Relaxed structures: ScLuAl2O6

Hydrostatic pressure was applied to ScLuAl2O6. The atoms and the lattice relaxed at each pressure.

ScLuAl2O6 (Pmma), at 2 GPa, relaxed in PBE (VASP):
{"group": "Pmma", "cell": {"a": 7.455, "b": 5.168, "c": 5.109}, "sites": [["Al", "2a", 0, 0, 0], ["Al", "2d", 0, 0.5, 0.5], ["Lu", "2e", 0.25, 0, 0.4761], ["O", "2e", 0.25, 0, 0.8938], ["O", "2f", 0.25, 0.5, 0.6264], ["O", "8l", 0.064, 0.2526, 0.2496], ["Sc", "2f", 0.25, 0.5, 0.0316]]}

ScLuAl2O6 (Pmma), at 4 GPa, relaxed in PBE (VASP):
{"group": "Pmma", "cell": {"a": 7.419, "b": 5.15, "c": 5.1}, "sites": [["Al", "2a", 0, 0, 0], ["Al", "2d", 0, 0.5, 0.5], ["Lu", "2e", 0.25, 0, 0.4769], ["O", "2e", 0.25, 0, 0.8945], ["O", "2f", 0.25, 0.5, 0.6256], ["O", "8l", 0.0636, 0.2526, 0.2496], ["Sc", "2f", 0.25, 0.5, 0.031]]}

ScLuAl2O6 (Pmma), at 6 GPa, relaxed in PBE (VASP):
{"group": "Pmma", "cell": {"a": 7.386, "b": 5.132, "c": 5.091}, "sites": [["Al", "2a", 0, 0, 0], ["Al", "2d", 0, 0.5, 0.5], ["Lu", "2e", 0.25, 0, 0.4776], ["O", "2e", 0.25, 0, 0.8951], ["O", "2f", 0.25, 0.5, 0.6248], ["O", "8l", 0.0632, 0.2526, 0.2495], ["Sc", "2f", 0.25, 0.5, 0.0304]]}
